Relaxed structures: BaCaAuAg

In BaCaAuAg, every Au atom was replaced by Cu, Zn or Cd. Each began in the structure of BaCaAuAg, and the atoms and the lattice relaxed within its symmetry.

BaCaAuAg (Amm2), relaxed in PBEsol:
{"group": "Amm2", "cell": {"a": 4.651, "b": 4.28, "c": 11.717}, "sites": [["Ag", "2b", 0.5, 0, 0.5812], ["Au", "2a", 0, 0, 0.7227], ["Ba", "2a", 0, 0, 0.0001], ["Ca", "2b", 0.5, 0, 0.2791]]}

BaCaAuAg (Amm2), relaxed in r2SCAN+SOC:
{"group": "Amm2", "cell": {"a": 4.672, "b": 4.355, "c": 11.923}, "sites": [["Ag", "2b", 0.5, 0, 0.5826], ["Au", "2a", 0, 0, 0.7232], ["Ba", "2a", 0, 0, 0.9993], ["Ca", "2b", 0.5, 0, 0.278]]}

BaCaCuAg (Amm2), relaxed in PBEsol:
{"group": "Amm2", "cell": {"a": 4.526, "b": 4.364, "c": 11.525}, "sites": [["Ag", "2b", 0.5, 0, 0.5928], ["Ba", "2a", 0, 0, 0.9974], ["Ca", "2b", 0.5, 0, 0.28], ["Cu", "2a", 0, 0, 0.7129]]}

BaCaCuAg (Amm2), relaxed in r2SCAN+SOC:
{"group": "Amm2", "cell": {"a": 4.565, "b": 4.469, "c": 11.729}, "sites": [["Ag", "2b", 0.5, 0, 0.5952], ["Ba", "2a", 0, 0, 0.9966], ["Ca", "2b", 0.5, 0, 0.2785], ["Cu", "2a", 0, 0, 0.7127]]}

BaCaZnAg (Amm2), relaxed in PBEsol:
{"group": "Amm2", "cell": {"a": 4.629, "b": 4.413, "c": 11.761}, "sites": [["Ag", "2b", 0.5, 0, 0.5951], ["Ba", "2a", 0, 0, 0.9962], ["Ca", "2b", 0.5, 0, 0.2802], ["Zn", "2a", 0, 0, 0.7115]]}

BaCaZnAg (Amm2), relaxed in r2SCAN+SOC:
{"group": "Amm2", "cell": {"a": 4.673, "b": 4.497, "c": 12.031}, "sites": [["Ag", "2b", 0.5, 0, 0.5984], ["Ba", "2a", 0, 0, 0.9952], ["Ca", "2b", 0.5, 0, 0.278], ["Zn", "2a", 0, 0, 0.7114]]}

BaCaCdAg (Amm2), relaxed in PBEsol:
{"group": "Amm2", "cell": {"a": 4.806, "b": 4.344, "c": 12.285}, "sites": [["Ag", "2b", 0.5, 0, 0.5885], ["Ba", "2a", 0, 0, 0.9977], ["Ca", "2b", 0.5, 0, 0.2794], ["Cd", "2a", 0, 0, 0.7174]]}

BaCaCdAg (Amm2), relaxed in r2SCAN+SOC:
{"group": "Amm2", "cell": {"a": 4.85, "b": 4.417, "c": 12.627}, "sites": [["Ag", "2b", 0.5, 0, 0.5914], ["Ba", "2a", 0, 0, 0.9969], ["Ca", "2b", 0.5, 0, 0.2771], ["Cd", "2a", 0, 0, 0.7176]]}

BaCaCuAg (Amm2), held on the lattice of BaCaAuAg, relaxed in r2SCAN:
{"group": "Amm2", "cell": {"a": 4.696, "b": 4.358, "c": 11.922}, "sites": [["Ag", "2b", 0.5, 0, 0.5958], ["Ba", "2a", 0, 0, 0.998], ["Ca", "2b", 0.5, 0, 0.2776], ["Cu", "2a", 0, 0, 0.7116]]}

BaCaCuAg (Amm2), held on the lattice of BaCaAuAg, relaxed in PBEsol:
{"group": "Amm2", "cell": {"a": 4.651, "b": 4.28, "c": 11.717}, "sites": [["Ag", "2b", 0.5, 0, 0.5941], ["Ba", "2a", 0, 0, 0.9986], ["Ca", "2b", 0.5, 0, 0.279], ["Cu", "2a", 0, 0, 0.7113]]}

BaCaCuAg (Amm2), held on the lattice of BaCaAuAg, relaxed in r2SCAN+SOC:
{"group": "Amm2", "cell": {"a": 4.672, "b": 4.355, "c": 11.924}, "sites": [["Ag", "2b", 0.5, 0, 0.5957], ["Ba", "2a", 0, 0, 0.9977], ["Ca", "2b", 0.5, 0, 0.2777], ["Cu", "2a", 0, 0, 0.7119]]}
